Relaxed structures: SnSiGe2

In SnSiGe2, every Sn atom was replaced by Zr, Ta or Pb. Each began in the structure of SnSiGe2, and the atoms and the lattice relaxed within its symmetry.

SnSiGe2 (P-4m2), relaxed in revPBE (GPAW):
{"group": "P-4m2", "cell": {"a": 4.187, "c": 5.975}, "sites": [["Ge", "2g", 0, 0.5, 0.7737], ["Si", "1a", 0, 0, 0], ["Sn", "1c", 0.5, 0.5, 0.5]]}

ZrSiGe2 (P-4m2), unstable to distortion according to a learned potential, relaxed in PBEsol (VASP):
{"group": "P-4m2", "cell": {"a": 3.909, "c": 6.382}, "sites": [["Ge", "2g", 0, 0.5, 0.7814], ["Si", "1a", 0, 0, 0], ["Zr", "1c", 0.5, 0.5, 0.5]]}

ZrSiGe2 (P-4m2), unstable to distortion according to a learned potential, relaxed in revPBE (GPAW):
{"group": "P-4m2", "cell": {"a": 4.036, "c": 6.382}, "sites": [["Ge", "2g", 0, 0.5, 0.7796], ["Si", "1a", 0, 0, 0], ["Zr", "1c", 0.5, 0.5, 0.5]]}

TaSiGe2 (P-4m2), unstable to distortion according to a learned potential, relaxed in PBEsol (VASP):
{"group": "P-4m2", "cell": {"a": 3.886, "c": 6.085}, "sites": [["Ge", "2g", 0, 0.5, 0.7664], ["Si", "1a", 0, 0, 0], ["Ta", "1c", 0.5, 0.5, 0.5]]}

TaSiGe2 (P-4m2), unstable to distortion according to a learned potential, relaxed in revPBE (GPAW):
{"group": "P-4m2", "cell": {"a": 3.99, "c": 6.143}, "sites": [["Ge", "2g", 0, 0.5, 0.7651], ["Si", "1a", 0, 0, 0], ["Ta", "1c", 0.5, 0.5, 0.5]]}

PbSiGe2 (P-4m2), relaxed in revPBE (GPAW):
{"group": "P-4m2", "cell": {"a": 4.236, "c": 6.154}, "sites": [["Ge", "2g", 0, 0.5, 0.7819], ["Pb", "1c", 0.5, 0.5, 0.5], ["Si", "1a", 0, 0, 0]]}

PbSiGe2 (P-4m2), held on the lattice of SnSiGe2, relaxed in revPBE (GPAW):
{"group": "P-4m2", "cell": {"a": 4.19, "c": 5.971}, "sites": [["Ge", "2g", 0, 0.5, 0.7823], ["Pb", "1c", 0.5, 0.5, 0.5], ["Si", "1a", 0, 0, 0]]}
